Relaxed structures: Sn3C2Ge

Films of Sn3C2Ge with (11-20) faces were cut to different thicknesses. Each has the bulk's composition, and bare surfaces. Indices refer to the conventional cell of the ordered crystal (P3m1). The in-plane lattice was held at the bulk's, and all atoms relaxed.

Sn3C2Ge (P3m1), relaxed in PBEsol:
{"group": "P3m1", "cell": {"a": 3.753, "c": 9.626}, "sites": [["C", "1b", "1/3", "2/3", 0.0184], ["C", "1c", "2/3", "1/3", 0.3149], ["Ge", "1a", 0, 0, 0.6567], ["Sn", "1a", 0, 0, 0.3828], ["Sn", "1b", "1/3", "2/3", 0.7911], ["Sn", "1c", "2/3", "1/3", 0.0862]]}

The (11-20) surface of Sn3C2Ge (P3m1), 3.8 Å film, relaxed in PBEsol:
12
Lattice="9.6271 0 0 0 6.5004 0 0 0 14.8964" pbc="T T F"
Ge 3.269 5.292 5.753
C 0.104 3.031 6.727
C 6.652 0.957 6.826
Sn 5.599 5.65 7.045
Sn 2.166 3.28 7.097
Sn 8.685 1.292 7.226
Sn 8.685 4.542 7.671
Sn 2.166 0.029 7.8
Sn 5.599 2.4 7.852
C 6.652 4.207 8.07
C 0.104 6.281 8.169
Ge 3.269 2.042 9.144

The (11-20) surface of Sn3C2Ge (P3m1), 5.7 Å film, relaxed in PBEsol:
18
Lattice="9.6271 0 0 0 6.5004 0 0 0 16.7928" pbc="T T F"
Ge 3.125 5.852 5.888
Sn 1.935 3.355 6.405
Sn 5.865 5.648 6.619
Sn 8.93 1.004 6.656
C 6.856 0.89 7.702
C 0.12 2.867 7.693
Ge 3.061 2.005 8.396
Sn 5.537 2.52 8.396
C 6.41 4.412 8.396
Sn 8.529 4.571 8.396
Sn 2.182 5.938 8.396
C 0.045 6.329 8.396
C 6.856 0.89 9.091
C 0.12 2.867 9.1
Sn 8.93 1.004 10.137
Sn 5.865 5.648 10.174
Sn 1.935 3.355 10.388
Ge 3.125 5.852 10.905

The (11-20) surface of Sn3C2Ge (P3m1), 7.6 Å film, relaxed in PBEsol:
24
Lattice="9.6271 0 0 0 6.5004 0 0 0 18.6892" pbc="T T F"
Ge 3.174 5.807 5.751
Sn 2.009 3.488 6.406
C 9.562 3.148 6.707
C 6.676 0.97 6.788
Sn 5.696 5.594 6.923
Sn 8.756 1.205 6.981
Ge 3.269 2.046 8.188
Sn 2.156 6.181 8.296
Sn 5.899 2.168 8.388
C 6.597 4.275 8.409
Sn 8.815 4.276 8.374
C 9.594 6.346 8.447
C 9.594 3.096 10.243
C 6.597 1.025 10.28
Sn 8.815 1.026 10.315
Sn 5.899 5.418 10.301
Sn 2.156 2.931 10.393
Ge 3.269 5.296 10.501
Sn 8.756 4.455 11.708
Sn 5.696 2.343 11.766
C 6.676 4.22 11.901
C 9.562 6.398 11.982
Sn 2.009 0.237 12.283
Ge 3.174 2.556 12.939
